Crystal record: Fe2NiC (Cc)

Fe2NiC was built from Ni3C (R-3c) by replacing 66.7% of the Ni by Fe in an ordered pattern.

The DFT code relaxed the cell in PBEsol, with the DFT code's soft PAW datasets, plane waves to 420 eV, Gaussian smearing of 0.1 eV. That geometry also served for r2SCAN. A copy was also relaxed with the machine-learned potential PET-OMat-S.

Computing times, on virtual CPUs of a shared Intel Xeon (Granite Rapids) server
Method | k-points | One run
PBEsol | 10×10×10 | 3.1 min on 8 CPUs
r2SCAN | 10×10×10 | 2.9 min on 8 CPUs
PET-OMat-S | n/a | 1.3 s on 1 CPU
One run is the wall time to compute the 8-atom cell from scratch, at fixed geometry with those k-points, plus any analysis of its bands, orbitals and charges, which differs between methods.

The density of states is a broadened average over interpolated bands, and can be 20% or more from the value at the Fermi level itself. The formation energy's elemental references include diamond-cubic C. Bulk Fe2NiC was computed with parallel spins. At its relaxed geometry under PBEsol, the lower of two antiparallel starts ends about 35 meV per magnetic atom higher, and no other order was tried.

The crystal is monoclinic (Cc). Its primitive cell in fractional coordinates:
a, b, c = 5.002, 5.087, 5.002 Å; α, β, γ = 53.37°, 53.61°, 53.37°
C 0.5017 0.5035 0.4975
C 0.9975 0.0035 0.0017
Fe 0.9359 0.245 0.5661
Fe 0.7518 0.4235 0.072
Fe 0.0661 0.745 0.4359
Fe 0.572 0.9235 0.2518
Ni 0.4284 0.078 0.7465
Ni 0.2465 0.578 0.9284

At 0 K, PET-OMat-S finds no imaginary vibration in a supercell of 64 atoms. In PBEsol it is unstable against its elements.

Property | PBEsol | PET-OMat-S | r2SCAN
Formation energy (eV/atom) | 0.041 | 0.063 | n/a
Spin moment per atom (μB) | 0.85 | n/a | 1.16
Volume per atom (Å³) | 9.53 | 9.89 | n/a
Bulk modulus (GPa) | n/a | 200 | n/a
Density of states within 0.4 eV of E_F (states/eV per atom) | 0.92 | n/a | 0.65

It has no band gap in PBEsol, and the states at the Fermi level are mainly Fe d and Ni d.